Relaxed structures: AlBrI2

In AlBrI2, every Al atom was replaced by Sc, Ga or In. Each began in the structure of AlBrI2, and the atoms and the lattice relaxed within its symmetry.

AlBrI2 (Cm), relaxed in LDA (VASP):
{"group": "Cm", "cell": {"a": 13.289, "b": 3.992, "c": 5.766, "beta": 114.75}, "sites": [["Al", "2a", 0.4987, 0.5, 0.9933], ["Br", "2a", 0.3388, 0.5, 0.0406], ["I", "2a", 0.0005, 0.5, 0.6947], ["I", "2a", 0.1732, 0, 0.3845]]}

AlBrI2 (Cm), relaxed in BEEF-vdW (VASP):
{"group": "Cm", "cell": {"a": 14.491, "b": 4.168, "c": 6.427, "beta": 115.08}, "sites": [["Al", "2a", 0.4996, 0.5, 0.9989], ["Br", "2a", 0.3496, 0.5, 0.0327], ["I", "2a", 0.1624, 0, 0.354], ["I", "2a", 0.4996, 0, 0.7275]]}

ScBrI2 (Cm), relaxed in rVV10 (our DFT code):
{"group": "Cm", "cell": {"a": 13.75, "b": 4.384, "c": 6.059, "beta": 115.44}, "sites": [["Br", "2a", 0.1641, 0, 0.9458], ["I", "2a", 0.3246, 0.5, 0.6058], ["I", "2a", 0.4964, 0, 0.3126], ["Sc", "2a", 0.0036, 0, 0.0227]]}

ScBrI2 (Cm), relaxed in BEEF-vdW (VASP):
{"group": "Cm", "cell": {"a": 14.671, "b": 4.546, "c": 6.568, "beta": 115.32}, "sites": [["Br", "2a", 0.3469, 0.5, 0.0473], ["I", "2a", 0.0015, 0.5, 0.7173], ["I", "2a", 0.1645, 0, 0.367], ["Sc", "2a", 0.4983, 0.5, 0.9815]]}

ScBrI2 (Cm), relaxed in LDA (CP2K):
{"group": "Cm", "cell": {"a": 13.473, "b": 4.259, "c": 5.983, "beta": 115.63}, "sites": [["Br", "2a", 0.3361, 0.5, 0.0544], ["I", "2a", 0.0043, 0.5, 0.6873], ["I", "2a", 0.1745, 0, 0.3945], ["Sc", "2a", 0.4962, 0.5, 0.9769]]}

GaBrI2 (Cm), relaxed in rVV10 (our DFT code):
{"group": "Cm", "cell": {"a": 13.532, "b": 4.126, "c": 5.872, "beta": 114.66}, "sites": [["Br", "2a", 0.3363, 0.5, 0.0404], ["Ga", "2a", 0.4997, 0.5, 0.9944], ["I", "2a", 0.1753, 0, 0.387], ["I", "2a", 0.4999, 0, 0.6913]]}

GaBrI2 (Cm), relaxed in r2SCAN+D3(BJ) (our DFT code):
{"group": "Cm", "cell": {"a": 13.767, "b": 4.078, "c": 5.976, "beta": 114.91}, "sites": [["Br", "2a", 0.3422, 0.5, 0.0377], ["Ga", "2a", 0, 0, 0.9962], ["I", "2a", 0.1702, 0, 0.3752], ["I", "2a", 0.4988, 0, 0.704]]}

GaBrI2 (Cm), relaxed in LDA (VASP):
{"group": "Cm", "cell": {"a": 13.207, "b": 3.998, "c": 5.702, "beta": 114.7}, "sites": [["Br", "2a", 0.1636, 0, 0.9588], ["Ga", "2a", 0.0004, 0, 0.0072], ["I", "2a", 0.325, 0.5, 0.6103], ["I", "2a", 0.4998, 0, 0.3105]]}

GaBrI2 (Cm), relaxed in BEEF-vdW (VASP):
{"group": "Cm", "cell": {"a": 14.526, "b": 4.205, "c": 6.417, "beta": 115.11}, "sites": [["Br", "2a", 0.3473, 0.5, 0.0325], ["Ga", "2a", 0.0005, 0, 0.9998], ["I", "2a", 0.1646, 0, 0.3587], ["I", "2a", 0.4988, 0, 0.7221]]}

InBrI2 (Cm), relaxed in HSE06+D3 (VASP):
{"group": "Cm", "cell": {"a": 14.559, "b": 4.323, "c": 6.245, "beta": 114.69}, "sites": [["Br", "2a", 0.3399, 0.5, 0.0374], ["I", "2a", 0.1723, 0, 0.3828], ["I", "2a", 0.4978, 0, 0.6967], ["In", "2a", 0.0012, 0, 0.9961]]}

InBrI2 (Cm), relaxed in rVV10 (our DFT code):
{"group": "Cm", "cell": {"a": 13.845, "b": 4.339, "c": 5.915, "beta": 114.36}, "sites": [["Br", "2a", 0.1713, 0, 0.9543], ["I", "2a", 0, 0.5, 0.3308], ["I", "2a", 0.3176, 0.5, 0.5922], ["In", "2a", 0.4998, 0.5, 0.0096]]}

InBrI2 (Cm), relaxed in r2SCAN+D3(BJ) (our DFT code):
{"group": "Cm", "cell": {"a": 14.123, "b": 4.297, "c": 6.041, "beta": 114.58}, "sites": [["Br", "2a", 0.3349, 0.5, 0.0415], ["I", "2a", 0.1772, 0, 0.3943], ["I", "2a", 0.4984, 0, 0.6837], ["In", "2a", 0.0007, 0, 0.9936]]}

InBrI2 (Cm), relaxed in BEEF-vdW (VASP):
{"group": "Cm", "cell": {"a": 14.91, "b": 4.441, "c": 6.498, "beta": 114.75}, "sites": [["Br", "2a", 0.3399, 0.5, 0.0341], ["I", "2a", 0.1716, 0, 0.3759], ["I", "2a", 0.4985, 0, 0.705], ["In", "2a", 0.0012, 0, 0.9981]]}

InBrI2 (Cm), relaxed in LDA (CP2K):
{"group": "Cm", "cell": {"a": 13.591, "b": 4.229, "c": 5.834, "beta": 114.45}, "sites": [["Br", "2a", 0.3295, 0.5, 0.0452], ["I", "2a", 0.0007, 0.5, 0.6705], ["I", "2a", 0.1806, 0, 0.4089], ["In", "2a", 0.0004, 0, 0.9885]]}

GaBrI2 (Cm), held on the lattice of AlBrI2, relaxed in HSE06+D3 (VASP):
{"group": "Cm", "cell": {"a": 14.235, "b": 4.082, "c": 6.21, "beta": 114.97}, "sites": [["Br", "2a", 0.1527, 0, 0.9648], ["Ga", "2a", 0.4995, 0.5, 0.0013], ["I", "2a", 0.0016, 0.5, 0.2842], ["I", "2a", 0.3349, 0.5, 0.6365]]}

GaBrI2 (Cm), held on the lattice of AlBrI2, relaxed in rVV10 (our DFT code):
{"group": "Cm", "cell": {"a": 13.571, "b": 4.098, "c": 5.923, "beta": 114.74}, "sites": [["Br", "2a", 0.1633, 0, 0.9602], ["Ga", "2a", 0.0002, 0, 0.0049], ["I", "2a", 0.0001, 0.5, 0.3074], ["I", "2a", 0.3252, 0.5, 0.6144]]}

GaBrI2 (Cm), held on the lattice of AlBrI2, relaxed in r2SCAN+D3(BJ) (our DFT code):
{"group": "Cm", "cell": {"a": 13.796, "b": 4.068, "c": 6.014, "beta": 114.9}, "sites": [["Br", "2a", 0.3425, 0.5, 0.0372], ["Ga", "2a", 0.0001, 0, 0.9966], ["I", "2a", 0.1697, 0, 0.3738], ["I", "2a", 0.4989, 0, 0.7055]]}

GaBrI2 (Cm), held on the lattice of AlBrI2, relaxed in BEEF-vdW (VASP):
{"group": "Cm", "cell": {"a": 14.489, "b": 4.168, "c": 6.429, "beta": 115.09}, "sites": [["Br", "2a", 0.3469, 0.5, 0.0327], ["Ga", "2a", 0.0005, 0, 0], ["I", "2a", 0.1646, 0, 0.359], ["I", "2a", 0.4991, 0, 0.7214]]}

GaBrI2 (Cm), held on the lattice of AlBrI2, relaxed in LDA (CP2K):
{"group": "Cm", "cell": {"a": 13.345, "b": 3.999, "c": 5.833, "beta": 114.74}, "sites": [["Br", "2a", 0.3373, 0.5, 0.0378], ["Ga", "2a", 0.5, 0.5, 0.9935], ["I", "2a", 0.0012, 0.5, 0.6947], ["I", "2a", 0.1727, 0, 0.387]]}
